Tetragonal Nd2InSi from first principles

Nd2InSi was built from La2InGa (P4/mmm) by replacing La by Nd, then replacing Ga by Si.

How was it computed?
VASP relaxed the cell in PBEsol, with PBE PAW potentials (Si, In_d, Nd), a 500 eV cutoff, Gaussian smearing of 0.1 eV. That geometry also served for the hybrid HSE06 (our DFT code).

Computing times, on virtual CPUs of a shared AMD EPYC server
Method | k-points | One run
PBEsol (VASP) | 10×10×5 | not given
r2SCAN (VASP) | 10×10×5 | not given
HSE06 (our DFT code) | 8×8×4 | 5 min on 4 CPUs
HISS (our DFT code) | 8×8×4 | 9.1 min on 4 CPUs
One run is the wall time to compute the 4-atom cell from scratch, at fixed geometry with those k-points, plus any analysis of its bands, orbitals and charges, which differs between methods.

A machine-learned potential finds that this structure, once disturbed, distorts and gains at least 21 meV per atom. PBEsol: Without U the 4f levels lie too near the Fermi level. HSE06: An open 4f shell can settle in one of several states, which need not be the lowest. HSE06 tends to make a metal's bands too wide and its moments too large, so a GGA is often nearer to measurement. The density of states is a broadened average over interpolated bands, and can be 20% or more from the value at the Fermi level itself. Bulk Nd2InSi was computed with parallel spins. At its relaxed geometry under PBEsol, the lower of two antiparallel starts ends within 15 meV per magnetic atom, so the true order is left open.

Where are the atoms?
The crystal is tetragonal (P4/mmm). Its primitive cell in fractional coordinates:
a, b, c = 3.836, 3.836, 6.575 Å; α, β, γ = 90°, 90°, 90°
Si 0.5 0.5 0.5
In 0.5 0.5 0
Nd 0 0 0.2873
Nd 0 0 0.7127

What does the calculation predict?
Property | Method and value
Formation energy (eV/atom) | PBEsol gives −0.573
Spin moment per atom (μB) | PBEsol gives 1.74, HSE06 gives 1.63
Volume per atom (Å³) | PBEsol gives 24.19
Density of states at E_F (states/eV per atom) | PBEsol gives 2.94, HSE06 gives 0.39

It has no band gap in PBEsol, and the states at the Fermi level are mainly Nd f. It has none in HSE06 or HISS either. All-electron LDA in the program FLEUR disagrees on the density of states at E_F, giving 5.18 states/eV per atom. r2SCAN in the program VASP disagrees on the volume per atom, giving 26.26 Å³. PBEsol in our DFT code has no result, as it didn't converge within the allowed steps. PBEsol+U in our DFT code has no result, as its relaxation didn't settle in 14 steps.